Computed properties of Mo3PtSe8 (R-3)

This crystal was derived from PdSe2 (Pbca) by replacing 75% of the Pd by Mo in an ordered pattern, then replacing Pd by Pt.

Method
We optimised the atoms and lattice with plane-wave r2SCAN in our DFT code, keeping the symmetry. For comparison we relaxed it with the hybrid HSE06 (our DFT code) and PBEsol (our DFT code).

Computing times, on virtual CPUs of a shared AMD EPYC server
Method | k-points | One run
r2SCAN (our DFT code) | 5×5×5 | 2.2 min on 1 CPU
PBEsol (our DFT code) | 5×5×5 | 85 s on 1 CPU
r2SCAN (our DFT code, second run) | 5×5×5 | 63 s on 2 CPUs
v2-sregTM (VASP) | 5×5×5 | not given
HSE06 (our DFT code) | 5×5×5 | 2.2 min on 12 CPUs
HSE06 (VASP) | 3×3×3 | not given
PBEsol+DMFT (w2dynamics) | 6×6×6 | not given
One run is the wall time to compute the 12-atom cell from scratch, at fixed geometry with those k-points, plus any analysis of its bands, orbitals and charges, which differs between methods. DMFT's k-points and times are for primitive cells, which can have fewer atoms, and one run covers its bands and all the iterations of its loop.

r2SCAN tends to overstate a metal's moments. HSE06 tends to make a metal's bands too wide and its moments too large, so a GGA is often nearer to measurement. Bulk Mo3PtSe8 was computed with parallel spins. At its relaxed geometry under PBEsol, the lower of two antiparallel starts ends about 35 meV per magnetic atom higher, and no other order was tried. That test may not hold for r2SCAN, which finds much larger moments.

Structure
{"space_group": "R-3 (No. 148, hexagonal axes)", "abc_angstrom": [8.807, 8.807, 10.718], "angles": [90, 90, 120], "sites": [["Se", "18f", 0.2503, 0.2545, 0.1246], ["Se", "6c", 0, 0, 0.3708], ["Mo", "9e", 0, 0.5, 0], ["Pt", "3a", 0, 0, 0]]}

Stability
At 0 K, r2SCAN finds no imaginary vibration at the zone centre.

Properties
Formation energy (eV/atom): r2SCAN gives −0.329, HSE06 gives −0.320, PBEsol gives −0.252
Spin moment per atom (μB): r2SCAN gives 0.35, HSE06 gives 0.34, PBEsol gives 0.31
Volume per atom (Å³): r2SCAN gives 20.00, HSE06 gives 19.67, PBEsol gives 19.14
Bulk modulus (GPa): PBEsol gives 127

It has no band gap in r2SCAN. It has none in HSE06 either. Dynamical mean-field theory (PBEsol+DMFT in w2dynamics; U = 3.2 eV and J = 0.53 eV on Mo d; a static U of 3 eV on Se p) describes the paramagnet at 600 K. Such results depend on U and J, and some true Mott insulators stay metals. The paramagnet is a bad metal, in which d electrons of Mo scatter too strongly to form quasiparticles, so it has no mass enhancement. It has unscreened d moments of up to 1.2 μB.